VMgAs (Fmm2)

This crystal was modelled from VInAs (C2; itself made from VSi2 by substitution) by replacing In by Mg.

VASP relaxed the cell in PBEsol, with PBE PAW potentials (Mg, V_sv, As), a 500 eV cutoff, Gaussian smearing of 0.1 eV.

Computing times, on virtual CPUs of a shared server
Method | k-points | One run
PBEsol (VASP) | 8×8×5 | 3.7 min on 12 CPUs
One run is the wall time to compute the 9-atom cell from scratch, at fixed geometry with those k-points, plus any analysis of its bands, orbitals and charges, which differs between methods.

An atom moved by 1.2 Å as the cell relaxed, so its bonds may not be those that it was built with. The cell's proportions changed by 44% as it relaxed. The density of states is a broadened average over interpolated bands, and can be 20% or more from the value at the Fermi level itself. The spins were started parallel, and another order may lie lower.

The crystal is orthorhombic (Fmm2). Its primitive cell in POSCAR format:
VMgAs
1.0
2.1858 -5.065 0.3721
2.1858 5.065 0.3721
1.0612 0 6.9788
V As Mg
3 3 3
Direct
0.0224 0.3143 0.6632
0.6857 0.9776 0.3368
0.3163 0.6837 0
0.7303 0.2697 0
0.298 0.3936 0.3084
0.6064 0.702 0.6916
0.0203 0.9797 0
0.9791 0.6586 0.3623
0.3414 0.0209 0.6377

Formation energy (eV/atom): PBEsol gives −0.150
Spin moment per atom (μB): PBEsol gives 0.25
Volume per atom (Å³): PBEsol gives 16.73
Density of states at E_F (states/eV per atom): PBEsol gives 0.98

It has no band gap in PBEsol, and the states at the Fermi level are mainly V d. The machine-learned potential MACE-MPA-0 has no result, as it relaxes the crystal to another structure.